Relaxed structures: YRh2Sn

In YRh2Sn, one Sn atom in 8 was replaced by Zn, Sb or Pb. All runs used one cell of 32 atoms, in which the atoms and the lattice relaxed.

YRh2Sn (P4/mmm), relaxed in HSE06:
{"group": "P4/mmm", "cell": {"a": 4.467, "c": 3.587}, "sites": [["Rh", "2e", 0, 0.5, 0.5], ["Sn", "1c", 0.5, 0.5, 0], ["Y", "1a", 0, 0, 0]]}

Zn substituting for Sn in YRh2Sn (P4/mmm), 1 in 8, relaxed in r2SCAN:
{"group": "I4/mmm", "cell": {"a": 8.917, "c": 14.36}, "sites": [["Rh", "16n", 0, 0.247, 0.126], ["Rh", "16n", 0, 0.2506, 0.3766], ["Sn", "2b", 0, 0, 0.5], ["Sn", "4c", 0, 0.5, 0], ["Sn", "4d", 0, 0.5, 0.25], ["Sn", "4e", 0, 0, 0.2504], ["Y", "8f", 0.25, 0.25, 0.25], ["Y", "8h", 0.2433, 0.2433, 0], ["Zn", "2a", 0, 0, 0]]}

Zn substituting for Sn in YRh2Sn (P4/mmm), 1 in 8, relaxed in PBEsol:
{"group": "I4/mmm", "cell": {"a": 8.846, "c": 14.261}, "sites": [["Rh", "16n", 0, 0.2468, 0.3741], ["Rh", "16n", 0, 0.2506, 0.1235], ["Sn", "2a", 0, 0, 0], ["Sn", "4c", 0, 0.5, 0], ["Sn", "4d", 0, 0.5, 0.25], ["Sn", "4e", 0, 0, 0.2492], ["Y", "8f", 0.25, 0.25, 0.25], ["Y", "8h", 0.2434, 0.2434, 0.5], ["Zn", "2b", 0, 0, 0.5]]}

Zn substituting for Sn in YRh2Sn (P4/mmm), 1 in 8, relaxed in HSE06:
{"group": "I4/mmm", "cell": {"a": 8.907, "c": 14.251}, "sites": [["Rh", "16n", 0, 0.2484, 0.3737], ["Rh", "16n", 0, 0.2502, 0.1236], ["Sn", "2a", 0, 0, 0], ["Sn", "4c", 0, 0.5, 0], ["Sn", "4d", 0, 0.5, 0.25], ["Sn", "4e", 0, 0, 0.2504], ["Y", "8f", 0.25, 0.25, 0.25], ["Y", "8h", 0.2436, 0.2436, 0.5], ["Zn", "2b", 0, 0, 0.5]]}

Sb substituting for Sn in YRh2Sn (P4/mmm), 1 in 8, relaxed in r2SCAN:
{"group": "I4/mmm", "cell": {"a": 8.935, "c": 14.531}, "sites": [["Rh", "16n", 0, 0.25, 0.1237], ["Rh", "16n", 0, 0.251, 0.3733], ["Sb", "2b", 0, 0, 0.5], ["Sn", "2a", 0, 0, 0], ["Sn", "4c", 0, 0.5, 0], ["Sn", "4d", 0, 0.5, 0.25], ["Sn", "4e", 0, 0, 0.2483], ["Y", "8f", 0.25, 0.25, 0.25], ["Y", "8h", 0.2491, 0.2491, 0.5]]}

Sb substituting for Sn in YRh2Sn (P4/mmm), 1 in 8, relaxed in PBEsol:
{"group": "I4/mmm", "cell": {"a": 8.869, "c": 14.413}, "sites": [["Rh", "16n", 0, 0.2501, 0.1238], ["Rh", "16n", 0, 0.2509, 0.3738], ["Sb", "2b", 0, 0, 0.5], ["Sn", "2a", 0, 0, 0], ["Sn", "4c", 0, 0.5, 0], ["Sn", "4d", 0, 0.5, 0.25], ["Sn", "4e", 0, 0, 0.2489], ["Y", "8f", 0.25, 0.25, 0.25], ["Y", "8h", 0.2494, 0.2494, 0.5]]}

Sb substituting for Sn in YRh2Sn (P4/mmm), 1 in 8, relaxed in HSE06:
{"group": "I4/mmm", "cell": {"a": 8.942, "c": 14.344}, "sites": [["Rh", "16n", 0, 0.2501, 0.1235], ["Rh", "16n", 0, 0.2509, 0.3732], ["Sb", "2b", 0, 0, 0.5], ["Sn", "2a", 0, 0, 0], ["Sn", "4c", 0, 0.5, 0], ["Sn", "4d", 0, 0.5, 0.25], ["Sn", "4e", 0, 0, 0.2485], ["Y", "8f", 0.25, 0.25, 0.25], ["Y", "8h", 0.249, 0.249, 0.5]]}

Pb substituting for Sn in YRh2Sn (P4/mmm), 1 in 8, relaxed in r2SCAN:
{"group": "I4/mmm", "cell": {"a": 8.952, "c": 14.526}, "sites": [["Pb", "2b", 0, 0, 0.5], ["Rh", "16n", 0, 0.2495, 0.124], ["Rh", "16n", 0, 0.2547, 0.3722], ["Sn", "2a", 0, 0, 0], ["Sn", "4c", 0, 0.5, 0], ["Sn", "4d", 0, 0.5, 0.25], ["Sn", "4e", 0, 0, 0.2496], ["Y", "8f", 0.25, 0.25, 0.25], ["Y", "8h", 0.2494, 0.2494, 0.5]]}

Pb substituting for Sn in YRh2Sn (P4/mmm), 1 in 8, relaxed in PBEsol:
{"group": "I4/mmm", "cell": {"a": 8.884, "c": 14.416}, "sites": [["Pb", "2b", 0, 0, 0.5], ["Rh", "16n", 0, 0.2495, 0.1242], ["Rh", "16n", 0, 0.2544, 0.3725], ["Sn", "2a", 0, 0, 0], ["Sn", "4c", 0, 0.5, 0], ["Sn", "4d", 0, 0.5, 0.25], ["Sn", "4e", 0, 0, 0.2498], ["Y", "8f", 0.25, 0.25, 0.25], ["Y", "8h", 0.2496, 0.2496, 0.5]]}

Pb substituting for Sn in YRh2Sn (P4/mmm), 1 in 8, relaxed in HSE06:
{"group": "I4/mmm", "cell": {"a": 8.944, "c": 14.393}, "sites": [["Pb", "2b", 0, 0, 0.5], ["Rh", "16n", 0, 0.2496, 0.124], ["Rh", "16n", 0, 0.2542, 0.3724], ["Sn", "2a", 0, 0, 0], ["Sn", "4c", 0, 0.5, 0], ["Sn", "4d", 0, 0.5, 0.25], ["Sn", "4e", 0, 0, 0.2493], ["Y", "8f", 0.25, 0.25, 0.25], ["Y", "8h", 0.2495, 0.2495, 0.5]]}
